Computed properties of In4GaN3As2 (R3m)

In4GaN3As2 was derived from In4AlN3P2 (R3m; itself made from InN by substitution) by replacing P by As, then replacing Al by Ga.

VASP relaxed the cell in PBE, with PBE PAW potentials (N, Ga_d, As, In_d), a 520 eV cutoff, Gaussian smearing of 0.1 eV. A copy was also relaxed with the machine-learned potential PET-MAD-S 1.6 and LAK (VASP).

Computing times, on virtual CPUs of a shared server
Method | k-points | Work | Runs | Total CPU time
PBE (VASP) | 9×9×9 | 3 cells of 10 atoms, relaxed | 16 | 2.8 h
LAK (VASP) | 9×9×9 | 2 cells of 10 atoms, relaxed | 10 | 11 h
PET-MAD-S 1.6 | n/a | 3 cells of 10 atoms, relaxed, some with phonons and elastic constants | 153 | 1.8 min
This crystal was computed as one of a series. A total includes any relaxation, mostly from another method's geometry, and further runs for band edges, spin states, other properties or references, whose cells and meshes can differ.

A machine-learned potential finds that this structure, once disturbed, distorts and gains at least 110 meV per atom. The density of states is a broadened average over interpolated bands, and can be 20% or more from the value at the Fermi level itself.

Trigonal, R3m (No. 160, hexagonal axes), with a = 3.777 Å, c = 48.262 Å
N 3a (0, 0, 0.0469), 3a (0, 0, 0.4389), 3a (0, 0, 0.6624)
Ga 3a (0, 0, 0.0066)
As 3a (0, 0, 0.8411), 3a (0, 0, 0.2563)
In 3a (0, 0, 0.3932), 3a (0, 0, 0.7849), 3a (0, 0, 0.2021), 3a (0, 0, 0.6177)

Formation energy (eV/atom): PBE gives 0.156, PET-MAD-S 1.6 gives −0.004
Volume per atom (Å³): PBE gives 19.87, PET-MAD-S 1.6 gives 19.08, LAK gives 20.11
Bulk modulus (GPa): PET-MAD-S 1.6 gives 89
Density of states at E_F (states/eV per atom): PBE gives 0.17, LAK gives 0.08

It has no band gap in PBE.

At 0 K, PET-MAD-S 1.6 finds no imaginary vibration in a supercell of 40 atoms. In PBE it is unstable against its elements.